Relaxed structures: CaSi

The outermost plane of Ca on both faces of a (001) film of CaSi was replaced by Sr, Y or Ba. The film has 10 atoms in its cell. They relaxed, at the in-plane lattice that an earlier step gave it.

A (001) film of CaSi, about 10 Å thick, relaxed in PBEsol (GPAW):
10
Lattice="5.7887 0.0015 0 -1.7337 4.1295 0 0 0 20.7333" pbc="T T F"
Ca 1.332 0.559 6.27
Si 4.321 1.814 6.41
Ca 2.667 3.548 8.339
Si -0.24 2.328 8.369
Ca 1.381 0.58 10.367
Si 4.296 1.804 10.367
Si -0.24 2.328 12.364
Ca 2.667 3.548 12.394
Si 4.321 1.814 14.323
Ca 1.332 0.559 14.463

A (001) film of CaSi, about 10 Å thick, relaxed in PBE (SIESTA):
10
Lattice="5.7887 0.0015 0 -1.7337 4.1295 0 0 0 20.7333" pbc="T T F"
Ca 1.341 0.563 6.235
Si 4.322 1.815 6.342
Si -0.24 2.328 8.34
Ca 2.663 3.547 8.314
Ca 1.378 0.579 10.367
Si 4.285 1.799 10.367
Si -0.24 2.328 12.393
Ca 2.663 3.547 12.419
Si 4.322 1.815 14.391
Ca 1.341 0.563 14.498

A (001) film of CaSi, about 10 Å thick, with Sr for the outermost Ca, relaxed in PBEsol (GPAW):
10
Lattice="5.7887 0.0015 0 -1.7337 4.1295 0 0 0 21.1875" pbc="T T F"
Sr 1.358 0.57 6.307
Si 4.293 1.802 6.674
Si -0.234 2.33 8.601
Ca 2.665 3.548 8.593
Ca 1.38 0.579 10.594
Si 4.292 1.802 10.594
Si -0.234 2.33 12.587
Ca 2.665 3.548 12.594
Si 4.293 1.802 14.513
Sr 1.358 0.57 14.881

A (001) film of CaSi, about 10 Å thick, with Sr for the outermost Ca, relaxed in PBE (SIESTA):
10
Lattice="5.7887 0.0015 0 -1.7337 4.1295 0 0 0 21.1875" pbc="T T F"
Sr 1.367 0.574 6.269
Si 4.299 1.805 6.599
Si -0.236 2.329 8.572
Ca 2.66 3.546 8.569
Ca 1.375 0.577 10.594
Si 4.279 1.796 10.594
Si -0.236 2.329 12.615
Ca 2.66 3.546 12.619
Si 4.299 1.805 14.588
Sr 1.367 0.574 14.919

A (001) film of CaSi, about 10 Å thick, with Y for the outermost Ca, relaxed in PBEsol (GPAW):
10
Lattice="5.7887 0.0015 0 -1.7337 4.1295 0 0 0 21.1875" pbc="T T F"
Si 4.343 1.823 6.628
Y 1.223 0.514 6.714
Si -0.18 2.353 8.609
Ca 2.672 3.551 8.599
Ca 1.389 0.583 10.594
Si 4.328 1.817 10.594
Si -0.18 2.353 12.579
Ca 2.672 3.551 12.589
Y 1.223 0.514 14.473
Si 4.343 1.823 14.559

A (001) film of CaSi, about 10 Å thick, with Y for the outermost Ca, relaxed in PBE (SIESTA):
10
Lattice="5.7887 0.0015 0 -1.7337 4.1295 0 0 0 21.1875" pbc="T T F"
Si 4.34 1.822 6.562
Y 1.247 0.523 6.671
Si -0.186 2.351 8.578
Ca 2.668 3.549 8.574
Ca 1.386 0.582 10.594
Si 4.31 1.809 10.594
Si -0.186 2.351 12.609
Ca 2.668 3.549 12.613
Y 1.247 0.523 14.517
Si 4.34 1.822 14.626

A (001) film of CaSi, about 10 Å thick, with Ba for the outermost Ca, relaxed in PBEsol (GPAW):
10
Lattice="5.7887 0.0015 0 -1.7337 4.1295 0 0 0 21.1875" pbc="T T F"
Ba 1.35 0.567 6.104
Si 4.249 1.784 6.751
Si -0.206 2.342 8.602
Ca 2.666 3.548 8.627
Ca 1.399 0.587 10.594
Si 4.316 1.812 10.594
Si -0.206 2.342 12.585
Ca 2.666 3.548 12.561
Si 4.249 1.784 14.436
Ba 1.35 0.567 15.083

A (001) film of CaSi, about 10 Å thick, with Ba for the outermost Ca, relaxed in PBE (SIESTA):
10
Lattice="5.7887 0.0015 0 -1.7337 4.1295 0 0 0 21.1875" pbc="T T F"
Ba 1.358 0.57 6.064
Si 4.259 1.788 6.674
Si -0.209 2.341 8.574
Ca 2.662 3.546 8.601
Ca 1.392 0.585 10.594
Si 4.301 1.806 10.594
Si -0.209 2.341 12.613
Ca 2.662 3.546 12.587
Si 4.259 1.788 14.514
Ba 1.358 0.57 15.124
